Computed properties of MgLaNi2Si2 (P-3m1)

The starting structure is a calculated one from the Alexandria database (agm004752448).

We optimised the atoms and lattice with plane-wave r2SCAN in our DFT code, keeping the symmetry. For comparison we relaxed it with PBEsol (our DFT code).

Computing times, on virtual CPUs of a shared Intel Xeon server
Method | k-points | One run
r2SCAN (our DFT code) | 12×12×6 | 76 s on 1 CPU
PBEsol (our DFT code) | 12×12×6 | 57 s on 1 CPU
LAK (VASP) | 12×12×6 | not given
HSE06 (our DFT code) | 10×10×5 | 68 s on 6 CPUs
PBEsol+DMFT (w2dynamics) | 12×12×6 | not given
One run is the wall time to compute the 6-atom cell from scratch, at fixed geometry with those k-points, plus any analysis of its bands, orbitals and charges, which differs between methods. DMFT's k-points and times are for primitive cells, which can have fewer atoms, and one run covers its bands and all the iterations of its loop.

The properties listed below are for a state with no moment on Ni. The plasma energy is the unscreened one, from the bands' slopes on the Fermi surface, which was sampled on a fine grid of its own, and not on the k-mesh. It is not the plasmon's energy, which is shifted by transitions between bands. Among metals that have been measured, Drude fits to optical data mostly come within 10% of such values for simple and noble metals. They are up to about 40% lower for transition metals and their compounds, and lower still for strongly correlated ones. The mean over directions is a root mean square. The resistivity is only the part that phonons cause in a perfect, ordered crystal, by the Boltzmann equation with harmonic phonons and no thermal expansion. In tests, half of 74 compounds measured 1.1 to 2 times r2SCAN's value, or 1.2 to 2.1 times PBEsol's, in part from their defects. A quarter measured more, carbides often several times as much, and a few about a third less than was computed. The mean over directions is the inverse of the mean conductivity, and is near a polycrystal's value.

The crystal is trigonal (P-3m1). Its primitive cell in JSON:
{"lattice_angstrom": [[4.0939, 0.0, 0.0], [-2.0469, 3.5454, 0.0], [0.0, 0.0, 7.0084]], "species": ["Mg", "Si", "Si", "Ni", "Ni", "La"], "fractional": [[0.0, 0.0, 0.5], [0.3333, 0.6667, 0.7025], [0.6667, 0.3333, 0.2975], [0.3333, 0.6667, 0.3588], [0.6667, 0.3333, 0.6412], [0.0, 0.0, 0.0]]}

Formation energy (eV/atom): r2SCAN gives −0.632, PBEsol gives −0.648
Volume per atom (Å³): r2SCAN gives 16.95, PBEsol gives 16.58
Resistivity from phonons at 300 K (mean over directions), in μΩ cm: PBEsol gives 40.2
Drude plasma energy (mean over directions), in eV: r2SCAN gives 4.43, PBEsol gives 4.33

It has no band gap in r2SCAN. It has none in HSE06 either. Dynamical mean-field theory (PBEsol+DMFT in w2dynamics; U = 8.5 eV and J = 0.93 eV on Ni d; no 4f states) describes the paramagnet at 600 K. Such results depend on U and J. The paramagnet is a Fermi liquid. It has a mass enhancement of 1.1 and no large unscreened d moment.

At 0 K, r2SCAN finds an imaginary vibration in a supercell of 384 atoms, which may only come from too few k-points, though PBEsol finds no imaginary vibration in a supercell of 192 atoms.